Relaxed structures: Ca2Au3Bi

In Ca2Au3Bi, one Ca atom in 12 (next to 12 Au and 2 Ca) was replaced by Mg, Sr or Zr. All runs used one cell of 36 atoms, in which the atoms and the lattice relaxed.

Ca2Au3Bi (P6/mmm), relaxed in PBEsol:
{"group": "P6/mmm", "cell": {"a": 9.592, "c": 3.51}, "sites": [["Au", "6m", 0.1629, 0.3257, 0.5], ["Bi", "2d", "1/3", "2/3", 0.5], ["Ca", "1a", 0, 0, 0], ["Ca", "3f", 0, 0.5, 0]]}

Ca2Au3Bi (P6/mmm), relaxed in r2SCAN+SOC:
{"group": "P6/mmm", "cell": {"a": 9.617, "c": 3.6}, "sites": [["Au", "6m", 0.1621, 0.3243, 0.5], ["Bi", "2d", "1/3", "2/3", 0.5], ["Ca", "1a", 0, 0, 0], ["Ca", "3f", 0, 0.5, 0]]}

Ca2Au3Bi (P6/mmm), relaxed in HSE06:
{"group": "P6/mmm", "cell": {"a": 9.708, "c": 3.591}, "sites": [["Au", "6m", 0.1628, 0.3257, 0.5], ["Bi", "2d", "1/3", "2/3", 0.5], ["Ca", "1a", 0, 0, 0], ["Ca", "3f", 0, 0.5, 0]]}

Ca2Au3Bi (P6/mmm), relaxed in HISS:
{"group": "P6/mmm", "cell": {"a": 9.702, "c": 3.596}, "sites": [["Au", "6m", 0.163, 0.326, 0.5], ["Bi", "2d", "1/3", "2/3", 0.5], ["Ca", "1a", 0, 0, 0], ["Ca", "3f", 0, 0.5, 0]]}

Mg substituting for Ca (next to 12 Au and 2 Ca) in Ca2Au3Bi (P6/mmm), 1 in 12, relaxed in r2SCAN:
{"group": "P6/mmm", "cell": {"a": 9.645, "c": 10.67}, "sites": [["Au", "6m", 0.1621, 0.3243, 0.5], ["Au", "12o", 0.1618, 0.3237, 0.1548], ["Bi", "2d", "1/3", "2/3", 0.5], ["Bi", "4h", "1/3", "2/3", 0.1687], ["Ca", "2e", 0, 0, 0.3279], ["Ca", "3f", 0, 0.5, 0], ["Ca", "6i", 0, 0.5, 0.3323], ["Mg", "1a", 0, 0, 0]]}

Mg substituting for Ca (next to 12 Au and 2 Ca) in Ca2Au3Bi (P6/mmm), 1 in 12, relaxed in PBEsol:
{"group": "P6/mmm", "cell": {"a": 9.574, "c": 10.475}, "sites": [["Au", "6m", 0.1626, 0.3251, 0.5], ["Au", "12o", 0.1623, 0.3247, 0.154], ["Bi", "2d", "1/3", "2/3", 0.5], ["Bi", "4h", "1/3", "2/3", 0.1685], ["Ca", "2e", 0, 0, 0.3277], ["Ca", "3f", 0, 0.5, 0], ["Ca", "6i", 0, 0.5, 0.3322], ["Mg", "1a", 0, 0, 0]]}

Mg substituting for Ca (next to 12 Au and 2 Ca) in Ca2Au3Bi (P6/mmm), 1 in 12, relaxed in HSE06:
{"group": "P6/mmm", "cell": {"a": 9.688, "c": 10.696}, "sites": [["Au", "6m", 0.1626, 0.3252, 0.5], ["Au", "12o", 0.1622, 0.3245, 0.1541], ["Bi", "2d", "1/3", "2/3", 0.5], ["Bi", "4h", "1/3", "2/3", 0.1689], ["Ca", "2e", 0, 0, 0.3277], ["Ca", "3f", 0, 0.5, 0], ["Ca", "6i", 0, 0.5, 0.332], ["Mg", "1a", 0, 0, 0]]}

Sr substituting for Ca (next to 12 Au and 2 Ca) in Ca2Au3Bi (P6/mmm), 1 in 12, relaxed in r2SCAN:
{"group": "P6/mmm", "cell": {"a": 9.677, "c": 10.822}, "sites": [["Au", "6m", 0.1626, 0.3253, 0.5], ["Au", "12o", 0.1629, 0.3258, 0.1786], ["Bi", "2d", "1/3", "2/3", 0.5], ["Bi", "4h", "1/3", "2/3", 0.1641], ["Ca", "2e", 0, 0, 0.3374], ["Ca", "3f", 0, 0.5, 0], ["Ca", "6i", 0, 0.5, 0.3343], ["Sr", "1a", 0, 0, 0]]}

Sr substituting for Ca (next to 12 Au and 2 Ca) in Ca2Au3Bi (P6/mmm), 1 in 12, relaxed in PBEsol:
{"group": "P6/mmm", "cell": {"a": 9.604, "c": 10.605}, "sites": [["Au", "6m", 0.1632, 0.3264, 0.5], ["Au", "12o", 0.1633, 0.3266, 0.1814], ["Bi", "2d", "1/3", "2/3", 0.5], ["Bi", "4h", "1/3", "2/3", 0.1646], ["Ca", "2e", 0, 0, 0.3383], ["Ca", "3f", 0, 0.5, 0], ["Ca", "6i", 0, 0.5, 0.335], ["Sr", "1a", 0, 0, 0]]}

Sr substituting for Ca (next to 12 Au and 2 Ca) in Ca2Au3Bi (P6/mmm), 1 in 12, relaxed in HSE06:
{"group": "P6/mmm", "cell": {"a": 9.72, "c": 10.848}, "sites": [["Au", "6m", 0.1631, 0.3262, 0.5], ["Au", "12o", 0.1633, 0.3267, 0.1781], ["Bi", "2d", "1/3", "2/3", 0.5], ["Bi", "4h", "1/3", "2/3", 0.1642], ["Ca", "2e", 0, 0, 0.3373], ["Ca", "3f", 0, 0.5, 0], ["Ca", "6i", 0, 0.5, 0.3345], ["Sr", "1a", 0, 0, 0]]}

Zr substituting for Ca (next to 12 Au and 2 Ca) in Ca2Au3Bi (P6/mmm), 1 in 12, relaxed in r2SCAN:
{"group": "P6/mmm", "cell": {"a": 9.632, "c": 10.698}, "sites": [["Au", "6m", 0.1623, 0.3246, 0.5], ["Au", "12o", 0.1618, 0.3237, 0.1444], ["Bi", "2d", "1/3", "2/3", 0.5], ["Bi", "4h", "1/3", "2/3", 0.1761], ["Ca", "2e", 0, 0, 0.3322], ["Ca", "3f", 0, 0.5, 0], ["Ca", "6i", 0, 0.5, 0.3331], ["Zr", "1a", 0, 0, 0]]}

Zr substituting for Ca (next to 12 Au and 2 Ca) in Ca2Au3Bi (P6/mmm), 1 in 12, relaxed in PBEsol:
{"group": "P6/mmm", "cell": {"a": 9.559, "c": 10.506}, "sites": [["Au", "6m", 0.1628, 0.3255, 0.5], ["Au", "12o", 0.1623, 0.3245, 0.1444], ["Bi", "2d", "1/3", "2/3", 0.5], ["Bi", "4h", "1/3", "2/3", 0.174], ["Ca", "2e", 0, 0, 0.3314], ["Ca", "3f", 0, 0.5, 0], ["Ca", "6i", 0, 0.5, 0.3323], ["Zr", "1a", 0, 0, 0]]}

Zr substituting for Ca (next to 12 Au and 2 Ca) in Ca2Au3Bi (P6/mmm), 1 in 12, relaxed in r2SCAN+SOC:
{"group": "P6/mmm", "cell": {"a": 9.588, "c": 10.753}, "sites": [["Au", "6m", 0.162, 0.324, 0.5], ["Au", "12o", 0.1617, 0.3234, 0.1434], ["Bi", "2d", "1/3", "2/3", 0.5], ["Bi", "4h", "1/3", "2/3", 0.1758], ["Ca", "2e", 0, 0, 0.3322], ["Ca", "3f", 0, 0.5, 0], ["Ca", "6i", 0, 0.5, 0.3331], ["Zr", "1a", 0, 0, 0]]}

Zr substituting for Ca (next to 12 Au and 2 Ca) in Ca2Au3Bi (P6/mmm), 1 in 12, relaxed in HSE06:
{"group": "P6/mmm", "cell": {"a": 9.665, "c": 10.736}, "sites": [["Au", "6m", 0.1628, 0.3255, 0.5], ["Au", "12o", 0.1622, 0.3243, 0.1427], ["Bi", "2d", "1/3", "2/3", 0.5], ["Bi", "4h", "1/3", "2/3", 0.1779], ["Ca", "2e", 0, 0, 0.3318], ["Ca", "3f", 0, 0.5, 0], ["Ca", "6i", 0, 0.5, 0.3328], ["Zr", "1a", 0, 0, 0]]}

Zr substituting for Ca (next to 12 Au and 2 Ca) in Ca2Au3Bi (P6/mmm), 1 in 12, relaxed in HISS:
{"group": "P6/mmm", "cell": {"a": 9.653, "c": 10.755}, "sites": [["Au", "6m", 0.163, 0.3259, 0.5], ["Au", "12o", 0.1624, 0.3248, 0.1422], ["Bi", "2d", "1/3", "2/3", 0.5], ["Bi", "4h", "1/3", "2/3", 0.1795], ["Ca", "2e", 0, 0, 0.3319], ["Ca", "3f", 0, 0.5, 0], ["Ca", "6i", 0, 0.5, 0.333], ["Zr", "1a", 0, 0, 0]]}
